Relaxed structures: CoNiAg

In CoNiAg, every Ni atom was replaced by Ru or Ir. Each began in the structure of CoNiAg, and the atoms and the lattice relaxed within its symmetry.

CoNiAg (I4mm), spin-polarized, relaxed in BEEF-vdW (VASP):
{"group": "I4mm", "cell": {"a": 2.703, "c": 11.148}, "sites": [["Ag", "2a", 0, 0, 0.666], ["Co", "2a", 0, 0, 0.3504], ["Ni", "2a", 0, 0, 0.9837]]}

CoNiAg (I4mm), spin-polarized, relaxed in LDA (SIESTA):
{"group": "I4mm", "cell": {"a": 2.6, "c": 10.743}, "sites": [["Ag", "2a", 0, 0, 0.6661], ["Co", "2a", 0, 0, 0.3489], ["Ni", "2a", 0, 0, 0.985]]}

CoRuAg (I4mm), spin-polarized, relaxed in r2SCAN (our DFT code):
{"group": "I4mm", "cell": {"a": 2.719, "c": 11.4}, "sites": [["Ag", "2a", 0, 0, 0.6721], ["Co", "2a", 0, 0, 0.3462], ["Ru", "2a", 0, 0, 0.9817]]}

CoRuAg (I4mm), spin-polarized, relaxed in BEEF-vdW (VASP) (doubtful):
{"group": "I4mm", "cell": {"a": 2.729, "c": 11.64}, "sites": [["Ag", "2a", 0, 0, 0.672], ["Co", "2a", 0, 0, 0.3476], ["Ru", "2a", 0, 0, 0.9804]]}

CoRuAg (I4mm), spin-polarized, relaxed in LDA (SIESTA):
{"group": "I4mm", "cell": {"a": 2.638, "c": 11.266}, "sites": [["Ag", "2a", 0, 0, 0.6724], ["Co", "2a", 0, 0, 0.3464], ["Ru", "2a", 0, 0, 0.9812]]}

CoIrAg (I4mm), spin-polarized, relaxed in r2SCAN (our DFT code):
{"group": "I4mm", "cell": {"a": 2.759, "c": 11.341}, "sites": [["Ag", "2a", 0, 0, 0.672], ["Co", "2a", 0, 0, 0.3453], ["Ir", "2a", 0, 0, 0.9828]]}

CoIrAg (I4mm), spin-polarized, relaxed in PBEsol (our DFT code):
{"group": "I4mm", "cell": {"a": 2.695, "c": 11.376}, "sites": [["Ag", "2a", 0, 0, 0.6725], ["Co", "2a", 0, 0, 0.3442], ["Ir", "2a", 0, 0, 0.9833]]}

CoIrAg (I4mm), spin-polarized, relaxed in BEEF-vdW (VASP):
{"group": "I4mm", "cell": {"a": 2.774, "c": 11.559}, "sites": [["Ag", "2a", 0, 0, 0.6722], ["Co", "2a", 0, 0, 0.3456], ["Ir", "2a", 0, 0, 0.9822]]}

CoIrAg (I4mm), spin-polarized, relaxed in HSE06 (our DFT code):
{"group": "I4mm", "cell": {"a": 2.742, "c": 11.751}, "sites": [["Ag", "2a", 0, 0, 0.6699], ["Co", "2a", 0, 0, 0.3438], ["Ir", "2a", 0, 0, 0.9863]]}

CoIrAg (I4mm), spin-polarized, relaxed in LDA (SIESTA) (doubtful):
{"group": "I4mm", "cell": {"a": 2.664, "c": 11.261}, "sites": [["Ag", "2a", 0, 0, 0.6728], ["Co", "2a", 0, 0, 0.3444], ["Ir", "2a", 0, 0, 0.9828]]}

CoIrAg (I4mm), held on the lattice of CoNiAg, spin-polarized, relaxed in r2SCAN (our DFT code):
{"group": "I4mm", "cell": {"a": 2.662, "c": 10.983}, "sites": [["Ag", "2a", 0, 0, 0.6734], ["Co", "2a", 0, 0, 0.3419], ["Ir", "2a", 0, 0, 0.9848]]}

CoIrAg (I4mm), held on the lattice of CoNiAg, spin-polarized, relaxed in PBEsol (our DFT code):
{"group": "I4mm", "cell": {"a": 2.632, "c": 10.881}, "sites": [["Ag", "2a", 0, 0, 0.6736], ["Co", "2a", 0, 0, 0.3417], ["Ir", "2a", 0, 0, 0.9847]]}

CoIrAg (I4mm), held on the lattice of CoNiAg, spin-polarized, relaxed in BEEF-vdW (VASP):
{"group": "I4mm", "cell": {"a": 2.703, "c": 11.148}, "sites": [["Ag", "2a", 0, 0, 0.6734], ["Co", "2a", 0, 0, 0.3424], ["Ir", "2a", 0, 0, 0.9842]]}

CoIrAg (I4mm), held on the lattice of CoNiAg, spin-polarized, relaxed in HSE06 (our DFT code):
{"group": "I4mm", "cell": {"a": 2.716, "c": 11.395}, "sites": [["Ag", "2a", 0, 0, 0.6711], ["Co", "2a", 0, 0, 0.3422], ["Ir", "2a", 0, 0, 0.9867]]}

CoIrAg (I4mm), held on the lattice of CoNiAg, spin-polarized, relaxed in LDA (SIESTA) (doubtful):
{"group": "I4mm", "cell": {"a": 2.6, "c": 10.742}, "sites": [["Ag", "2a", 0, 0, 0.674], ["Co", "2a", 0, 0, 0.3418], ["Ir", "2a", 0, 0, 0.9843]]}
